Relaxed structures: SiGe

Biaxial strain was applied to SiGe in the (001) plane. Positive strain is tensile. The atoms and the rest of the lattice relaxed, so that the only stress is the imposed one.

SiGe (Pmm2), relaxed in PBE (VASP):
{"group": "Pmm2", "cell": {"a": 3.964, "b": 7.921, "c": 5.585}, "sites": [["Ge", "1a", 0, 0, 0.4904], ["Ge", "1d", 0.5, 0.5, 0.2532], ["Ge", "2g", 0, 0.252, 0.7533], ["Si", "1b", 0, 0.5, 0.5031], ["Si", "1c", 0.5, 0, 0.2409], ["Si", "2h", 0.5, 0.248, 0.0029]]}

SiGe (Pmm2), +0.8% biaxial strain in the (001) plane, relaxed in PBE (VASP):
{"group": "Pmm2", "cell": {"a": 3.993, "b": 7.99, "c": 5.553}, "sites": [["Ge", "1a", 0, 0, 0.4904], ["Ge", "1d", 0.5, 0.5, 0.2532], ["Ge", "2g", 0, 0.2521, 0.7533], ["Si", "1b", 0, 0.5, 0.5032], ["Si", "1c", 0.5, 0, 0.2406], ["Si", "2h", 0.5, 0.248, 0.003]]}

SiGe (Pmm2), +1.6% biaxial strain in the (001) plane, relaxed in PBE (VASP):
{"group": "Pmm2", "cell": {"a": 4.024, "b": 8.054, "c": 5.521}, "sites": [["Ge", "1a", 0, 0, 0.4903], ["Ge", "1d", 0.5, 0.5, 0.2533], ["Ge", "2g", 0, 0.2521, 0.7534], ["Si", "1b", 0, 0.5, 0.5033], ["Si", "1c", 0.5, 0, 0.2404], ["Si", "2h", 0.5, 0.2479, 0.003]]}

SiGe (Pmm2), +2.4% biaxial strain in the (001) plane, relaxed in PBE (VASP):
{"group": "Pmm2", "cell": {"a": 4.056, "b": 8.117, "c": 5.489}, "sites": [["Ge", "1a", 0, 0, 0.4901], ["Ge", "1d", 0.5, 0.5, 0.2534], ["Ge", "2g", 0, 0.2521, 0.7534], ["Si", "1b", 0, 0.5, 0.5034], ["Si", "1c", 0.5, 0, 0.2402], ["Si", "2h", 0.5, 0.2479, 0.003]]}

SiGe (Pmm2), +2.4% biaxial strain in the (001) plane, other dimensions held, relaxed in PBE (VASP):
{"group": "Pmm2", "cell": {"a": 4.056, "b": 8.117, "c": 5.585}, "sites": [["Ge", "1a", 0, 0, 0.49], ["Ge", "1d", 0.5, 0.5, 0.2534], ["Ge", "2g", 0, 0.2521, 0.7533], ["Si", "1b", 0, 0.5, 0.5035], ["Si", "1c", 0.5, 0, 0.2403], ["Si", "2h", 0.5, 0.2478, 0.0031]]}
